Crystal record: Ge9Si2C5 (Pm)

The starting structure is that of Ge (P6_3/mmc), with 1/8 of the Ge replaced by Si and 5/16 of the Ge replaced by C in one ordered arrangement.

Method
The geometry is from PBEsol (VASP, 520 eV cutoff) under symmetry constraints. Values from the machine-learned potential PET-MAD-S 1.6 follow a separate relaxation.

Computing times, on virtual CPUs of a shared Intel Xeon server
Method | k-points | One run
PBEsol (VASP) | 4×10×3 | not given
r2SCAN (GPAW) | 4×10×3 | 4 min on 8 CPUs
PET-MAD-S 1.6 | n/a | under 1 s on 1 CPU
One run is the wall time to compute the 16-atom cell from scratch, at fixed geometry with those k-points, plus any analysis of its bands, orbitals and charges, which differs between methods.

A machine-learned potential finds that this structure, once disturbed, distorts and gains at least 34 meV per atom. The formation energy's elemental references include diamond-cubic C. The density of states is a broadened average over interpolated bands, and can be 20% or more from the value at the Fermi level itself.

Structure
The crystal is monoclinic, Pm (No. 6), with a = 7.349 Å, b = 3.041 Å, c = 11.833 Å, β = 96.8°. Its sites are C 1a (0.058, 0, 0.0388), 1a (0.914, 0, 0.9533), 1b (0.448, 1/2, 0.4103), 1b (0.545, 1/2, 0.8926), 1a (0.496, 0, 0.8380); Si 1b (0.800, 1/2, 0.6890), 1b (0.804, 1/2, 0.8890); Ge 1a (0.010, 0, 0.6071), 1a (0.929, 0, 0.3944), 1a (0.563, 0, 0.3450), 1a (0.732, 0, 0.1741), 1b (0.499, 1/2, 0.5768), 1b (0.499, 1/2, 0.0588), 1a (0.333, 0, 0.6980), 1b (0.191, 1/2, 0.3254), 1b (0.181, 1/2, 0.1094).

Stability
At 0 K, PET-MAD-S 1.6 finds it unstable, with imaginary vibration in a supercell of 64 atoms (down to 78i cm⁻¹). In PBEsol it is unstable against its elements.

Properties
Property | Method and value
Formation energy (eV/atom) | PBEsol gives 0.609, PET-MAD-S 1.6 gives 0.642
Volume per atom (Å³) | PBEsol gives 16.41, PET-MAD-S 1.6 gives 16.44
Bulk modulus (GPa) | PET-MAD-S 1.6 gives 80
Density of states within 0.4 eV of E_F (states/eV per atom) | PBEsol gives 0.28

It has no band gap in PBEsol. Local-orbital optB88-vdW in the program CP2K disagrees on the volume per atom, giving 17.80 Å³. The tight-binding model GFN1-xTB has no result, as it relaxes the crystal to another structure.